Computed properties of Sr2PtAgN (P4/mmm)

The starting structure is a calculated one from the Alexandria database (agm001610793).

Structure relaxed by r2SCAN in our DFT code. Relaxed separately: the hybrid HSE06 (our DFT code).

Computing times, on virtual CPUs of a shared AMD EPYC server
Method | k-points | One run
r2SCAN (our DFT code) | 7×7×10 | 43 s on 1 CPU
r2SCAN+SOC (our DFT code) | 7×7×10 | 76 s on 1 CPU
mBEEF (VASP) | 7×7×10 | not given
HSE06 (our DFT code) | 6×6×8 | 42 s on 4 CPUs
HSE03 (our DFT code) | 6×6×8 | 39 s on 4 CPUs
One run is the wall time to compute the 5-atom cell from scratch, at fixed geometry with those k-points, plus any analysis of its bands, orbitals and charges, which differs between methods.

The plasma energy is the unscreened one, from the bands' slopes on the Fermi surface, which was sampled on a fine grid of its own, and not on the k-mesh. It is not the plasmon's energy, which is shifted by transitions between bands. Among metals that have been measured, Drude fits to optical data mostly come within 10% of such values for simple and noble metals. They are up to about 40% lower for transition metals and their compounds, and lower still for strongly correlated ones. The mean over directions is a root mean square, and can be far from the value in any one direction: here the values in the basal plane and along c differ by a factor of up to 1.5. Spin-orbit coupling can matter with Pt: in tests on metals with 5d elements, it lowered the plasma energy by 5% typically and 17% at most. The resistivity is only the part that phonons cause in a perfect, ordered crystal, by the Boltzmann equation with harmonic phonons and no thermal expansion. In tests, half of 74 compounds measured 1.1 to 2 times r2SCAN's value, or 1.2 to 2.1 times PBEsol's, in part from their defects. A quarter measured more, carbides often several times as much, and a few about a third less than was computed. Spin-orbit coupling is left out, and can matter with Pt: in tests with Ta, W, Re, Ir and Pt, leaving it out put the resistivity 4 to 36% low. The mean over directions is the inverse of the mean conductivity, and is near a polycrystal's value. HSE06 tends to make a metal's bands too wide and its moments too large, so a GGA is often nearer to measurement.

data_Sr2PtAgN
_symmetry_space_group_name_H-M 'P4/mmm'
_symmetry_Int_Tables_number 123
_cell_length_a 5.408
_cell_length_b 5.408
_cell_length_c 3.855
_cell_angle_alpha 90
_cell_angle_beta 90
_cell_angle_gamma 90
loop_
_atom_site_label
_atom_site_fract_x
_atom_site_fract_y
_atom_site_fract_z
N1 0 0 0.5
Sr1 0 0.5 0.5
Ag1 0.5 0.5 0
Pt1 0 0 0

Method | Formation energy (eV/atom) | Volume per atom (Å³) | Resistivity from phonons at 300 K (mean over directions), in μΩ cm | Drude plasma energy (mean over directions), in eV
r2SCAN | −0.583 | 22.55 | 11.4 | 3.86
HSE06 | −0.478 | 22.71 | n/a | n/a

It has no band gap in r2SCAN. It has none in HSE06 or HSE03 either. With a finer grid through the Fermi surface, r2SCAN gives a Drude plasma energy (mean over directions) of 3.95 eV.

At 0 K, r2SCAN finds no imaginary vibration in a supercell of 80 atoms.